TaWNb2Co6Al6 (I4mm)

This crystal was built from TaNbCo3Al3 (P4mm; itself made from TaNbAl6 by substitution) by replacing 50% of the Ta by W in an ordered pattern.

How was it computed?
VASP relaxed the cell in PBEsol, with PBE PAW potentials (Al, Co, Nb_sv, Ta_pv, W_sv), a 450 eV cutoff, Gaussian smearing of 0.1 eV. That geometry also served for MS1 (VASP). A copy was also relaxed with the machine-learned potential PET-OMat-S.

Computing times, on virtual CPUs of a shared Intel Xeon server
Method | k-points | One run
PBEsol (VASP) | 6×6×6 | not given
MS1 (VASP) | 6×6×6 | not given
r2SCAN (GPAW) | 6×6×6 | 35 min on 8 CPUs
PET-OMat-S | n/a | under 1 s on 1 CPU
One run is the wall time to compute the 16-atom cell from scratch, at fixed geometry with those k-points, plus any analysis of its bands, orbitals and charges, which differs between methods.

MS1 is a meta-GGA “made simple”, with one fitted parameter. Bulk TaWNb2Co6Al6 was computed with parallel spins. At its relaxed geometry under PBEsol, one antiparallel start ends within 15 meV per magnetic atom, so the true order is left open.

Where are the atoms?
The crystal is tetragonal (I4mm). Its primitive cell in POSCAR format:
TaWNb2Co6Al6
1.0
3.757 -3.757 0
3.757 3.757 0
-3.757 0 7.6585
Al Co Nb W Ta
6 6 2 1 1
Direct
0.9766 0.4766 0.9531
0.4831 0.9831 0.9662
0.3821 0.8821 0.2683
0.8862 0.3862 0.2683
0.8862 0.8821 0.2683
0.3821 0.3862 0.2683
0.2529 0.2529 0.5059
0.7529 0.7529 0.5059
0.1255 0.1118 0.7372
0.6118 0.6255 0.7372
0.6118 0.1118 0.7372
0.1255 0.6255 0.7372
0.993 0.993 0.9859
0.493 0.493 0.9859
0.2657 0.7657 0.5314
0.7718 0.2718 0.5436

What does the calculation predict?
Property | Method and value
Formation energy (eV/atom) | PBEsol gives −0.201, PET-OMat-S gives −0.200
Spin moment per atom (μB) | PBEsol gives 0.12, MS1 gives 0.37
Volume per atom (Å³) | PBEsol gives 13.51, PET-OMat-S gives 13.95
Bulk modulus (GPa) | PET-OMat-S gives 155

It has no band gap in PBEsol.

What is known of its stability?
At 0 K, PET-OMat-S finds no imaginary vibration in a supercell of 64 atoms.